Computed properties of Ti3Mo3Si4 (Amm2)

Ti3Mo3Si4 was derived from Ti3Mo3Ga4 (Amm2; itself made from Nb3Ga2 by substitution) by replacing Ga by Si.

How was it computed?
VASP relaxed the cell in PBEsol, with PBE PAW potentials (Si, Ti_sv, Mo_sv), a 450 eV cutoff, Gaussian smearing of 0.1 eV. A copy was also relaxed with the machine-learned potential PET-MAD-S 1.6.

Computing times, on virtual CPUs of a shared server
Method | k-points | One run
PBEsol (VASP) | 10×5×5 | not given
r2SCAN (GPAW) | 10×5×5 | 2.2 min on 8 CPUs
PET-MAD-S 1.6 | n/a | under 1 s on 1 CPU
One run is the wall time to compute the 10-atom cell from scratch, at fixed geometry with those k-points, plus any analysis of its bands, orbitals and charges, which differs between methods.

The density of states is a broadened average over interpolated bands, and can be 20% or more from the value at the Fermi level itself.

Where are the atoms?
The crystal is orthorhombic (Amm2). Its primitive cell in JSON:
{"lattice_angstrom": [[3.2978, 0.0, 0.0], [0.0, 4.6325, 4.6817], [0.0, -4.6325, 4.6817]], "species": ["Ti", "Ti", "Ti", "Si", "Si", "Si", "Si", "Mo", "Mo", "Mo"], "fractional": [[0.0, 0.5001, 0.9979], [0.0, 0.9979, 0.5001], [0.5, 0.3312, 0.3312], [0.0, 0.8713, 0.8713], [0.0, 0.6279, 0.3679], [0.0, 0.3679, 0.6279], [0.0, 0.1322, 0.1322], [0.5, 0.6707, 0.6707], [0.5, 0.8348, 0.166], [0.5, 0.166, 0.8348]]}

What does the calculation predict?
Property | PBEsol | PET-MAD-S 1.6
Formation energy (eV/atom) | −0.647 | −0.649
Volume per atom (Å³) | 14.30 | 14.59
Bulk modulus (GPa) | n/a | 178
Density of states at E_F (states/eV per atom) | 0.75 | n/a

It has no band gap in PBEsol, and the states at the Fermi level are mainly Ti d and Mo d.

What is known of its stability?
At 0 K, PET-MAD-S 1.6 finds no imaginary vibration in a supercell of 20 atoms.